Relaxed structures: CoCu

The crystal structure of CoCu at 2 GPa was changed from P3m1 to Cmmm, CuPt type or P-6m2. The composition was held, and the atoms and the lattice relaxed at 2 GPa within each structure's symmetry.

CoCu (Cmmm), at 2 GPa, spin-polarized, relaxed in PBEsol (VASP):
{"group": "Cmmm", "cell": {"a": 2.582, "b": 4.031, "c": 4.164}, "sites": [["Co", "2a", 0, 0, 0], ["Cu", "2c", 0, 0.5, 0.5]]}

CoCu (R-3m), at 2 GPa, spin-polarized, relaxed in PBEsol (VASP):
{"group": "R-3m", "cell": {"a": 2.451, "c": 12.405}, "sites": [["Co", "3b", 0, 0, 0.5], ["Cu", "3a", 0, 0, 0]]}

CoCu (P-6m2), at 2 GPa, spin-polarized, relaxed in PBEsol (VASP):
{"group": "P-6m2", "cell": {"a": 2.447, "c": 4.158}, "sites": [["Co", "1e", "2/3", "1/3", 0], ["Cu", "1b", 0, 0, 0.5]]}
